Relaxed structures: KIn2Ga2

Films of KIn2Ga2 with (100) faces were cut to different thicknesses. Each has the bulk's composition, and bare surfaces. Indices refer to the conventional cell of the ordered crystal (I4/mmm). The in-plane lattice was held at the bulk's, and all atoms relaxed.

KIn2Ga2 (I4/mmm), relaxed in PBEsol (GPAW):
{"group": "I4/mmm", "cell": {"a": 4.608, "c": 11.652}, "sites": [["Ga", "4e", 0, 0, 0.3912], ["In", "4d", 0, 0.5, 0.25], ["K", "2a", 0, 0, 0]]}

The (100) surface of KIn2Ga2 (I4/mmm), 4.6 Å film, relaxed in PBEsol (GPAW):
10
Lattice="4.6078 0 0 0 11.6519 0 0 0 15.3034" pbc="T T F"
K 2.304 5.826 6.143
In 0 2.708 6.516
In 0 8.943 6.516
Ga 2.304 1.246 6.667
Ga 2.304 10.406 6.667
Ga 0 4.58 8.637
Ga 0 7.072 8.637
In 2.304 3.118 8.787
In 2.304 8.534 8.787
K 0 0 9.16

The (100) surface of KIn2Ga2 (I4/mmm), 6.9 Å film, relaxed in PBEsol (GPAW):
15
Lattice="4.6078 0 0 0 11.6519 0 0 0 17.6069" pbc="T T F"
Ga 2.304 1.277 6.382
In 0 2.747 6.442
K 2.304 5.826 6.359
In 0 8.905 6.442
Ga 2.304 10.375 6.382
K 0 0 8.803
In 2.304 2.868 8.803
Ga 0 4.515 8.803
Ga 0 7.137 8.803
In 2.304 8.784 8.803
Ga 2.304 1.277 11.225
In 0 2.747 11.165
K 2.304 5.826 11.248
In 0 8.905 11.165
Ga 2.304 10.375 11.225

The (100) surface of KIn2Ga2 (I4/mmm), 9.2 Å film, relaxed in PBEsol (GPAW):
20
Lattice="4.6078 0 0 0 11.6519 0 0 0 19.9103" pbc="T T F"
K 2.304 5.826 6.213
In 0 2.699 6.405
In 0 8.953 6.405
Ga 2.304 1.271 6.461
Ga 2.304 10.381 6.461
Ga 0 4.52 8.553
Ga 0 7.132 8.553
In 2.304 2.838 8.819
In 2.304 8.814 8.819
K 0 0 8.968
K 2.304 5.826 10.942
In 0 2.988 11.092
In 0 8.664 11.092
Ga 2.304 1.306 11.357
Ga 2.304 10.346 11.357
Ga 0 4.555 13.449
Ga 0 7.097 13.449
In 2.304 3.127 13.505
In 2.304 8.525 13.505
K 0 0 13.697

The (100) surface of KIn2Ga2 (I4/mmm), 11.5 Å film, relaxed in PBEsol (GPAW):
25
Lattice="4.6078 0 0 0 11.6519 0 0 0 22.2137" pbc="T T F"
K 2.304 5.826 6.255
Ga 2.304 1.267 6.429
In 0 2.762 6.449
In 0 8.89 6.449
Ga 2.304 10.385 6.429
Ga 0 4.542 8.652
Ga 0 7.11 8.652
In 2.304 2.872 8.779
In 2.304 8.78 8.779
K 0 0 8.875
Ga 2.304 1.281 11.107
In 0 2.977 11.107
K 2.304 5.826 11.107
In 0 8.675 11.107
Ga 2.304 10.371 11.107
K 0 0 13.339
In 2.304 2.872 13.434
In 2.304 8.78 13.434
Ga 0 4.542 13.562
Ga 0 7.11 13.562
Ga 2.304 1.267 15.785
In 0 2.762 15.765
In 0 8.89 15.765
Ga 2.304 10.385 15.785
K 2.304 5.826 15.959
